Computed properties of La5IrGa2 (Pbam)

The starting structure is a calculated one from the Alexandria database (agm005897005).

We optimised the atoms and lattice with plane-wave r2SCAN in our DFT code, keeping the symmetry. We then ran the hybrid HSE06 (our DFT code) on the result. For comparison we relaxed it with PBEsol (our DFT code).

Computing times, on virtual CPUs of a shared AMD EPYC server
Method | k-points | One run
r2SCAN (our DFT code) | 4×3×6 | 83 s on 2 CPUs
r2SCAN (VASP) | 4×3×6 | not given
PBEsol (our DFT code) | 4×3×6 | 1.7 min on 1 CPU
r2SCAN+SOC (our DFT code) | 4×3×6 | 92 s on 6 CPUs
HSE06 (our DFT code) | 4×3×6 | 1.9 min on 8 CPUs
HSE12s (our DFT code) | 4×3×6 | 64 s on 8 CPUs
One run is the wall time to compute the 16-atom cell from scratch, at fixed geometry with those k-points, plus any analysis of its bands, orbitals and charges, which differs between methods.

HSE06 tends to make a metal's bands too wide and its moments too large, so a GGA is often nearer to measurement. The density of states is a broadened average over interpolated bands, and can be 20% or more from the value at the Fermi level itself. The k-mesh alone can make changes of about 3% in the density of states, so its trend here is hardly resolved.

data_La5IrGa2
_symmetry_space_group_name_H-M 'Pbam'
_symmetry_Int_Tables_number 55
_cell_length_a 8.125
_cell_length_b 12.283
_cell_length_c 4.782
_cell_angle_alpha 90
_cell_angle_beta 90
_cell_angle_gamma 90
loop_
_atom_site_label
_atom_site_fract_x
_atom_site_fract_y
_atom_site_fract_z
Ga1 0.4292 0.3331 0.5
La1 0 0 0
La2 0.1448 0.2965 0
La3 0.3135 0.0757 0.5
Ir1 0 0.5 0

Property | Method and value
Formation energy (eV/atom) | r2SCAN gives −0.627, PBEsol gives −0.506
Volume per atom (Å³) | r2SCAN gives 29.82, PBEsol gives 28.24
Bulk modulus (GPa) | PBEsol gives 49
Density of states within 0.4 eV of E_F (states/eV per atom) | r2SCAN gives 0.98, HSE06 gives 0.79, PBEsol gives 1.08
Shear modulus (GPa) | PBEsol gives 18
Debye temperature from elasticity (K) | PBEsol gives 170

It has no band gap in r2SCAN. It has none in HSE06 or HSE12s either. The machine-learned potential SevenNet-0 disagrees on the Debye temperature from elasticity, giving 112 K.

At 0 K, PBEsol finds no imaginary vibration at the zone centre, though the machine-learned potential SevenNet-0 finds it unstable, with imaginary vibration at the zone centre (down to 25i cm⁻¹).